Computed properties of Zr4AuAsO2 (P-6m2)

This crystal was built from Ti4AuAsN2 (P-6m2) by replacing N by O, then replacing Ti by Zr.

Method
The geometry is from r2SCAN (VASP, 520 eV cutoff) under symmetry constraints. Values from PBEsol (Quantum ESPRESSO) and the machine-learned potential MACE-MPA-0 follow a separate relaxation.

Computing times, on virtual CPUs of a shared Intel Xeon server
Method | k-points | One run
r2SCAN (VASP) | 13×13×3 | not given
r2SCAN (GPAW) | 13×13×3 | 5.1 min on 8 CPUs
PBEsol (Quantum ESPRESSO) | 13×13×3 | not given
LAK (VASP) | 13×13×3 | not given
TASK (VASP) | 13×13×3 | not given
MACE-MPA-0 | n/a | under 1 s on 1 CPU
One run is the wall time to compute the 8-atom cell from scratch, at fixed geometry with those k-points, plus any analysis of its bands, orbitals and charges, which differs between methods.

The density of states is a broadened average over interpolated bands, and can be 20% or more from the value at the Fermi level itself.

Properties
Method | Formation energy (eV/atom) | Volume per atom (Å³) | Bulk modulus (GPa) | Density of states at E_F (states/eV per atom)
r2SCAN | −1.697 | 16.25 | n/a | 0.43
PBEsol | −1.644 | 15.80 | n/a | 0.41
MACE-MPA-0 | n/a | 16.80 | 162 | n/a

It has no band gap in r2SCAN, and the states at the Fermi level are mainly Zr d.

Stability
At 0 K, MACE-MPA-0 finds it unstable, with imaginary vibration in a supercell of 32 atoms (down to 53i cm⁻¹).

Structure
{"space_group": "P-6m2 (No. 187)", "abc_angstrom": [3.446, 3.446, 12.639], "angles": [90, 90, 120], "sites": [["O", "2h", 0.3333, 0.6667, 0.2542], ["Zr", "2i", 0.6667, 0.3333, 0.3539], ["Zr", "2g", 0, 0, 0.1658], ["As", "1b", 0, 0, 0.5], ["Au", "1e", 0.6667, 0.3333, 0]]}